Relaxed structures: La2Pd5Au5

In La2Pd5Au5, one La atom in 6 was replaced by Y or Zr. All runs used one cell of 36 atoms, in which the atoms and the lattice relaxed.

La2Pd5Au5 (P-3m1), relaxed in PBE:
{"group": "P-3m1", "cell": {"a": 5.509, "c": 9.215}, "sites": [["Au", "2d", "1/3", "2/3", 0.2558], ["Au", "3e", 0, 0.5, 0], ["La", "2c", 0, 0, 0.278], ["Pd", "2d", "1/3", "2/3", 0.7462], ["Pd", "3f", 0, 0.5, 0.5]]}

Y substituting for La in La2Pd5Au5 (P-3m1), 1 in 6, relaxed in PBE:
{"group": "P3", "cell": {"a": 9.502, "c": 9.221}, "sites": [["Au", "3d", 0.0019, 0.6688, 0.7429], ["Au", "3d", 0.1697, 0.8303, 0.0049], ["Au", "3d", 0.3264, 0.1632, 0.9976], ["Au", "3d", 0.3433, 0.01, 0.2556], ["Au", "3d", 0.5028, 0.0056, 0.9974], ["La", "1a", 0, 0, 0.2774], ["La", "1a", 0, 0, 0.725], ["La", "1b", "1/3", "2/3", 0.2806], ["La", "1b", "1/3", "2/3", 0.7267], ["La", "1c", "2/3", "1/3", 0.7297], ["Pd", "3d", 0.0033, 0.333, 0.745], ["Pd", "3d", 0.0266, 0.5133, 0.5009], ["Pd", "3d", 0.1529, 0.306, 0.4955], ["Pd", "3d", 0.3406, 0.3333, 0.2539], ["Pd", "3d", 0.3633, 0.1817, 0.5014], ["Y", "1c", "2/3", "1/3", 0.3047]]}

Zr substituting for La in La2Pd5Au5 (P-3m1), 1 in 6, relaxed in PBE:
{"group": "P3", "cell": {"a": 9.469, "c": 9.232}, "sites": [["Au", "3d", 0.0224, 0.3555, 0.2512], ["Au", "3d", 0.1679, 0.3363, 0.9891], ["Au", "3d", 0.3272, 0.1642, 0.0105], ["Au", "3d", 0.3344, 0.3288, 0.7382], ["Au", "3d", 0.5044, 0.0091, 0.9903], ["La", "1a", 0, 0, 0.2806], ["La", "1a", 0, 0, 0.7292], ["La", "1b", "1/3", "2/3", 0.7454], ["La", "1c", "2/3", "1/3", 0.2721], ["La", "1c", "2/3", "1/3", 0.7266], ["Pd", "3d", 0.0232, 0.6666, 0.2506], ["Pd", "3d", 0.0449, 0.5218, 0.501], ["Pd", "3d", 0.1494, 0.2995, 0.4993], ["Pd", "3d", 0.3353, 0.0096, 0.7405], ["Pd", "3d", 0.3673, 0.184, 0.4854], ["Zr", "1b", "1/3", "2/3", 0.3433]]}
